Trigonal InSiS3 from first principles

The starting structure is a calculated one from the Alexandria database (agm002188150).

Method
The geometry is from HSE06+D3 (VASP, 450 eV cutoff) under symmetry constraints. Values from r2SCAN+D3(BJ) (VASP) and the machine-learned potential PET-MAD-S 1.6+D3(BJ) follow a separate relaxation.

Computing times, on virtual CPUs of a shared Intel Xeon server
Method | k-points | One run
HSE06+D3 (VASP) | 3×3×3 | 5 min on 8 CPUs
r2SCAN+D3(BJ) (VASP) | 5×5×4 | 2.4 min on 1 CPU
MS1 (VASP) | 5×5×4 | 2.4 min on 1 CPU
HSE12s (VASP) | 3×3×2 | 98 s on 6 CPUs
PET-MAD-S 1.6+D3(BJ) | n/a | under 1 s on 1 CPU
One run is the wall time to compute the 10-atom cell from scratch, at fixed geometry with those k-points, plus any analysis of its bands, orbitals and charges, which differs between methods. Semilocal runs correct the energies, forces and stresses of HSE06+D3 (VASP) for a coarse k-mesh, and a single run's time leaves them out.

The formation energy's elemental references include the S8 molecule. HSE06+D3 (VASP): In tests on layered crystals, this functional mostly had a layer's own lattice within 1%, but put the layers 2 to 3% too far apart. The HSE06+D3 k-mesh is coarse, which can put its gap about 0.05 eV off.

Structure
The crystal is trigonal (P-31m). Its primitive cell in fractional coordinates:
a, b, c = 6.19, 6.19, 6.71 Å; α, β, γ = 90°, 90°, 120°
Si 0 0 0.1673
Si 0 0 0.8327
S 0.3322 0 0.2494
S 0.6678 0 0.7506
S 0 0.3322 0.2494
S 0 0.6678 0.7506
S 0.6678 0.6678 0.2494
S 0.3322 0.3322 0.7506
In 0.3333 0.6667 0
In 0.6667 0.3333 0

Properties
Property | HSE06+D3 | r2SCAN+D3(BJ) | PET-MAD-S 1.6+D3(BJ)
Band gap (eV) | 2.32 | 1.67 | n/a
Formation energy (eV/atom) | n/a | −0.796 | −0.819
Volume per atom (Å³) | 22.27 | 21.74 | 21.59
Bulk modulus (GPa) | n/a | n/a | 37
Harmonic-mean electron mass (m_e) | n/a | 0.229 | n/a

In HSE06+D3 the gap is indirect; the conduction edge is mainly In s and S p. Rev-vdW-DF2 in the program VASP disagrees on the band gap, giving 1.08 eV.

Stability
At 0 K, PET-MAD-S 1.6+D3(BJ) finds no imaginary vibration in a supercell of 80 atoms.